Relaxed structures: Sc7As2Te2

One point defect at a time was put into Sc7As2Te2: As vacancy; Te vacancy (7-fold site); Te vacancy (8-fold site). The perfect cell has 33 atoms. Its lattice was held, and the atoms relaxed.

Sc7As2Te2 (Imm2), relaxed in r2SCAN:
{"group": "Imm2", "cell": {"a": 3.865, "b": 14.383, "c": 8.749}, "sites": [["As", "4d", 0, 0.2432, 0.0785], ["Sc", "2a", 0, 0, 0.0004], ["Sc", "4d", 0, 0.1259, 0.5916], ["Sc", "4d", 0, 0.3184, 0.3846], ["Sc", "4d", 0, 0.3433, 0.7615], ["Te", "2a", 0, 0, 0.3317], ["Te", "2b", 0, 0.5, 0.2409]]}

Sc7As2Te2 (Imm2), relaxed in PBEsol:
{"group": "Imm2", "cell": {"a": 3.83, "b": 14.19, "c": 8.631}, "sites": [["As", "4d", 0, 0.2408, 0.9218], ["Sc", "2a", 0, 0, 0.0001], ["Sc", "4d", 0, 0.1266, 0.408], ["Sc", "4d", 0, 0.3189, 0.6171], ["Sc", "4d", 0, 0.3447, 0.2367], ["Te", "2a", 0, 0, 0.6671], ["Te", "2b", 0, 0.5, 0.7603]]}

A neutral As vacancy in Sc7As2Te2 (Imm2), 33-atom cell, relaxed in r2SCAN:
32
Lattice="0 0 -8.7487 -5.7979 7.1915 4.3744 5.7979 7.1915 4.3744" pbc="T T T"
Sc 0.278 4.538 -5.318
Sc 3.587 4.538 -5.318
Sc -1.905 6.953 -4.367
As -1.855 3.765 -3.716
Sc 0.106 1.845 -3.611
Sc -3.865 9.289 -2.23
Sc -3.865 4.938 -2.1
Sc 0.149 4.973 -2.104
Sc 3.716 4.973 -2.104
Sc -0.065 9.468 -2.06
Sc 3.93 9.468 -2.06
Te -1.879 7.12 -1.464
Te 1.933 7.32 -1.444
Sc -1.829 2.63 -1.022
Sc 1.933 2.602 -0.972
Sc 1.933 11.74 -1.016
Sc -0.027 14.144 0.007
As 0.019 3.558 0.707
As -0.078 10.956 0.659
Sc -1.926 5.371 0.826
Sc 1.933 5.436 0.807
Sc -2.039 9.036 0.763
Sc 1.933 9.08 0.824
Te -3.865 7.168 2.121
Te -0.022 7.219 2.102
Te 3.887 7.219 2.102
Te -0.054 14.311 2.911
Sc -0.103 9.822 3.352
Sc 1.933 7.353 4.377
As 1.933 10.635 5.018
As -1.951 10.749 5.082
Sc -0.007 12.562 5.201

A neutral As vacancy in Sc7As2Te2 (Imm2), 33-atom cell, relaxed in PBEsol:
32
Lattice="0 0 -8.631 -5.7444 7.0951 4.3155 5.7444 7.0951 4.3155" pbc="T T T"
Sc 0.294 4.484 -5.248
Sc 3.535 4.484 -5.248
Sc -1.878 6.849 -4.309
As -1.833 3.751 -3.672
Sc 0.115 1.832 -3.557
Sc -3.83 9.134 -2.207
Sc -3.83 4.888 -2.064
Sc 0.146 4.916 -2.064
Sc 3.683 4.916 -2.064
Sc -0.07 9.331 -2.023
Sc 3.9 9.331 -2.023
Te -1.852 7.024 -1.433
Te 5.682 7.024 -1.433
Te 1.915 7.227 -1.421
Sc 1.915 2.548 -0.959
Sc -1.796 2.589 -1.019
Sc 1.915 11.577 -1.014
Sc -0.037 13.944 0.006
As -0.081 10.846 0.644
As 0.027 3.501 0.702
Sc -1.912 5.29 0.818
Sc 1.915 5.375 0.793
Sc -2.03 8.927 0.759
Sc 1.915 8.971 0.821
Te -3.83 7.06 2.093
Te -0.026 7.12 2.061
Te 3.855 7.12 2.061
Sc -0.118 9.684 3.296
Sc 1.915 7.284 4.307
As 1.915 10.449 4.94
As -1.941 10.596 5.018
Sc -0.003 12.385 5.134

A neutral Te vacancy (7-fold site) in Sc7As2Te2 (Imm2), 33-atom cell, relaxed in r2SCAN:
{"group": "Imm2", "cell": {"a": 11.596, "b": 14.383, "c": 8.749}, "sites": [["As", "4d", 0, 0.2461, 0.07], ["As", "8e", 0.1675, 0.2587, 0.5845], ["Sc", "2a", 0, 0, 0.0083], ["Sc", "4c", 0.1722, 0.5, 0.5001], ["Sc", "4d", 0, 0.1264, 0.5861], ["Sc", "4d", 0, 0.3155, 0.385], ["Sc", "4d", 0, 0.3453, 0.7637], ["Sc", "8e", 0.1597, 0.1526, 0.257], ["Sc", "8e", 0.1672, 0.3745, 0.0938], ["Sc", "8e", 0.169, 0.1818, 0.8838], ["Te", "2b", 0, 0.5, 0.2453], ["Te", "4c", 0.1629, 0, 0.7385], ["Te", "4c", 0.172, 0.5, 0.833]]}

A neutral Te vacancy (7-fold site) in Sc7As2Te2 (Imm2), 33-atom cell, relaxed in PBEsol:
{"group": "Imm2", "cell": {"a": 11.489, "b": 14.19, "c": 8.631}, "sites": [["As", "4d", 0, 0.2439, 0.071], ["As", "8e", 0.1673, 0.2608, 0.5846], ["Sc", "2a", 0, 0, 0.0099], ["Sc", "4c", 0.1731, 0.5, 0.4995], ["Sc", "4d", 0, 0.1262, 0.5836], ["Sc", "4d", 0, 0.3157, 0.3835], ["Sc", "4d", 0, 0.3463, 0.7657], ["Sc", "8e", 0.1602, 0.1504, 0.2582], ["Sc", "8e", 0.1676, 0.3742, 0.0942], ["Sc", "8e", 0.1687, 0.1814, 0.8824], ["Te", "2b", 0, 0.5, 0.2447], ["Te", "4c", 0.1622, 0, 0.7384], ["Te", "4c", 0.1696, 0.5, 0.8335]]}

A neutral Te vacancy (8-fold site) in Sc7As2Te2 (Imm2), 33-atom cell, relaxed in r2SCAN:
{"group": "Imm2", "cell": {"a": 11.596, "b": 14.383, "c": 8.749}, "sites": [["As", "4d", 0, 0.2473, 0.7468], ["As", "8e", 0.1656, 0.2409, 0.2443], ["Sc", "2b", 0, 0.5, 0.6667], ["Sc", "4c", 0.1734, 0, 0.1642], ["Sc", "4d", 0, 0.1533, 0.4305], ["Sc", "4d", 0, 0.1708, 0.0484], ["Sc", "4d", 0, 0.373, 0.2571], ["Sc", "8e", 0.1631, 0.3178, 0.5526], ["Sc", "8e", 0.1645, 0.3404, 0.9284], ["Sc", "8e", 0.1705, 0.1247, 0.7604], ["Te", "2b", 0, 0.5, 0.9975], ["Te", "4c", 0.1652, 0.5, 0.4056], ["Te", "4c", 0.1709, 0, 0.4986]]}

A neutral Te vacancy (8-fold site) in Sc7As2Te2 (Imm2), 33-atom cell, relaxed in PBEsol:
{"group": "Imm2", "cell": {"a": 11.489, "b": 14.19, "c": 8.631}, "sites": [["As", "4d", 0, 0.2442, 0.7478], ["As", "8e", 0.1653, 0.2355, 0.2423], ["Sc", "2b", 0, 0.5, 0.6685], ["Sc", "4c", 0.18, 0, 0.1657], ["Sc", "4d", 0, 0.1483, 0.4324], ["Sc", "4d", 0, 0.1638, 0.0458], ["Sc", "4d", 0, 0.3702, 0.256], ["Sc", "8e", 0.1592, 0.3173, 0.5509], ["Sc", "8e", 0.162, 0.3395, 0.9305], ["Sc", "8e", 0.175, 0.1247, 0.7607], ["Te", "2b", 0, 0.5, 0.0001], ["Te", "4c", 0.1616, 0.5, 0.4046], ["Te", "4c", 0.1759, 0, 0.4994]]}
